Relaxed structures: YScPd

Films of YScPd with (10-10) faces were cut to different thicknesses. Each has the bulk's composition, and bare surfaces. Indices refer to the conventional cell of the ordered crystal (P-62m). The in-plane lattice was held at the bulk's, and all atoms relaxed.

YScPd (P-62m), relaxed in r2SCAN:
{"group": "P-62m", "cell": {"a": 7.079, "c": 4.78}, "sites": [["Pd", "1a", 0, 0, 0], ["Pd", "2d", "1/3", "2/3", 0.5], ["Sc", "3g", 0, 0.2606, 0.5], ["Y", "3f", 0, 0.5929, 0]]}

YScPd (P-62m), relaxed in PBEsol:
{"group": "P-62m", "cell": {"a": 7.025, "c": 4.676}, "sites": [["Pd", "1b", 0, 0, 0.5], ["Pd", "2c", "1/3", "2/3", 0], ["Sc", "3f", 0, 0.2588, 0], ["Y", "3g", 0, 0.5916, 0.5]]}

The (10-10) surface of YScPd (P-62m), 6.1 Å film, relaxed in r2SCAN:
9
Lattice="7.0794 0 0 0 4.7794 0 0 0 17.9692" pbc="T T F"
Y 1.815 0 6.588
Pd 0.124 2.39 7.124
Sc 4.521 2.39 7.359
Pd 3.547 0 8.985
Y 6.42 0 8.985
Sc 1.891 2.39 8.985
Sc 4.521 2.39 10.611
Pd 0.124 2.39 10.845
Y 1.815 0 11.381

The (10-10) surface of YScPd (P-62m), 6.1 Å film, relaxed in PBEsol:
9
Lattice="7.0248 0 0 0 4.6765 0 0 0 17.9692" pbc="T T F"
Y 1.793 0 6.589
Pd 0.111 2.338 7.157
Sc 4.474 2.338 7.386
Pd 3.545 0 8.985
Y 6.396 0 8.985
Sc 1.889 2.338 8.985
Sc 4.474 2.338 10.583
Pd 0.111 2.338 10.812
Y 1.793 0 11.38

The (10-10) surface of YScPd (P-62m), 12.2 Å film, relaxed in r2SCAN:
18
Lattice="7.0794 0 0 0 4.7794 0 0 0 24.0529" pbc="T T F"
Y 1.638 0 6.539
Sc 4.437 2.39 7.268
Pd 7.077 2.39 7.301
Pd 3.506 0 8.726
Y 6.403 0 9
Sc 1.819 2.39 9.052
Sc 4.617 2.39 10.51
Pd 0.117 2.39 11.122
Y 2.243 0 11.427
Y 5.783 0 12.626
Pd 3.657 2.39 12.931
Sc 1.077 2.39 13.542
Sc 5.359 2.39 15.001
Y 2.863 0 15.053
Pd 7.045 0 15.327
Sc 0.897 2.39 16.785
Pd 3.538 2.39 16.752
Y 5.178 0 17.514

The (10-10) surface of YScPd (P-62m), 12.2 Å film, relaxed in PBEsol:
18
Lattice="7.0248 0 0 0 4.6765 0 0 0 24.0529" pbc="T T F"
Y 1.633 0 6.585
Pd 0.002 2.338 7.332
Sc 4.384 2.338 7.296
Pd 3.476 0 8.75
Y 6.364 0 9.006
Sc 1.806 2.338 9.101
Sc 4.584 2.338 10.477
Pd 0.11 2.338 11.158
Y 2.228 0 11.462
Y 5.741 0 12.591
Pd 3.622 2.338 12.895
Sc 1.072 2.338 13.576
Y 2.852 0 15.046
Sc 5.319 2.338 14.952
Pd 6.988 0 15.303
Pd 3.514 2.338 16.721
Sc 0.871 2.338 16.757
Y 5.145 0 17.468

The (10-10) surface of YScPd (P-62m), 18.3 Å film, relaxed in r2SCAN:
27
Lattice="7.0794 0 0 0 4.7794 0 0 0 30.1366" pbc="T T F"
Y 1.609 0 6.514
Sc 4.415 2.39 7.247
Pd 7.053 2.39 7.284
Pd 3.478 0 8.709
Y 6.372 0 8.99
Sc 1.811 2.39 9.015
Sc 4.559 2.39 10.5
Pd 0.076 2.39 11.046
Y 2.19 0 11.414
Y 5.71 0 12.585
Pd 3.602 2.39 12.978
Sc 1.003 2.39 13.482
Pd 0.056 0 15.068
Y 2.952 0 15.068
Sc 5.268 2.39 15.068
Sc 1.003 2.39 16.655
Pd 3.602 2.39 17.158
Y 5.71 0 17.551
Y 2.19 0 18.723
Pd 0.076 2.39 19.09
Sc 4.559 2.39 19.637
Y 6.372 0 21.146
Sc 1.811 2.39 21.122
Pd 3.478 0 21.427
Sc 4.415 2.39 22.89
Pd 7.053 2.39 22.853
Y 1.609 0 23.623

The (10-10) surface of YScPd (P-62m), 18.3 Å film, relaxed in PBEsol:
27
Lattice="7.0248 0 0 0 4.6765 0 0 0 30.1366" pbc="T T F"
Y 1.599 0 6.586
Sc 4.363 2.338 7.304
Pd 6.997 2.338 7.342
Pd 3.453 0 8.764
Y 6.334 0 9.036
Sc 1.8 2.338 9.082
Sc 4.509 2.338 10.507
Pd 0.054 2.338 11.078
Y 2.171 0 11.465
Y 5.666 0 12.594
Pd 3.587 2.338 12.99
Sc 0.997 2.338 13.502
Pd 0.069 0 15.068
Y 2.945 0 15.068
Sc 5.252 2.338 15.068
Sc 0.997 2.338 16.634
Pd 3.587 2.338 17.147
Y 5.666 0 17.543
Y 2.171 0 18.672
Pd 0.054 2.338 19.058
Sc 4.509 2.338 19.63
Y 6.334 0 21.101
Sc 1.8 2.338 21.055
Pd 3.453 0 21.373
Sc 4.363 2.338 22.832
Pd 6.997 2.338 22.794
Y 1.599 0 23.551
